Relaxed structures: Ga3Al2N5

In Ga3Al2N5, a fraction x of the Ga atoms was replaced by In. Every composition used one cell of 10 atoms with 3 of these sites, and the atoms and the lattice relaxed.

InGa2Al2N5 (Cm), relaxed in r2SCAN:
{"group": "Cm", "cell": {"a": 16.756, "b": 3.202, "c": 4.532, "beta": 105.68}, "sites": [["Al", "2a", 0.095, 0.5, 0.5967], ["Al", "2a", 0.4036, 0, 0.4004], ["Ga", "2a", 0.3048, 0.5, 0.8036], ["Ga", "2a", 0.4969, 0.5, 0.9952], ["In", "2a", 0.1997, 0, 0.1967], ["N", "2a", 0, 0.5, 0.2524], ["N", "2a", 0.0905, 0, 0.8179], ["N", "2a", 0.1974, 0.5, 0.5013], ["N", "2a", 0.3116, 0, 0.0552], ["N", "2a", 0.4004, 0.5, 0.6305]]}

In2GaAl2N5 (Cm), relaxed in r2SCAN:
{"group": "Cm", "cell": {"a": 17.028, "b": 3.262, "c": 4.666, "beta": 105.89}, "sites": [["Al", "2a", 0.0993, 0.5, 0.6041], ["Al", "2a", 0.3993, 0, 0.3953], ["Ga", "2a", 0.3018, 0.5, 0.797], ["In", "2a", 0.2032, 0, 0.2019], ["In", "2a", 0.4964, 0.5, 0.9971], ["N", "2a", 0.0997, 0, 0.8174], ["N", "2a", 0.1975, 0.5, 0.49], ["N", "2a", 0.3115, 0, 0.0434], ["N", "2a", 0.3914, 0.5, 0.6068], ["N", "2a", 0.5, 0, 0.2968]]}

In2GaAl2N5 (Cm), relaxed in PBEsol:
{"group": "Cm", "cell": {"a": 17.031, "b": 3.265, "c": 4.656, "beta": 105.85}, "sites": [["Al", "2a", 0.0993, 0.5, 0.604], ["Al", "2a", 0.3992, 0, 0.3958], ["Ga", "2a", 0.3018, 0.5, 0.7975], ["In", "2a", 0.2032, 0, 0.2018], ["In", "2a", 0.4965, 0.5, 0.9968], ["N", "2a", 0.0998, 0, 0.8179], ["N", "2a", 0.1977, 0.5, 0.4894], ["N", "2a", 0.3111, 0, 0.0433], ["N", "2a", 0.3915, 0.5, 0.6079], ["N", "2a", 0.5, 0, 0.2957]]}
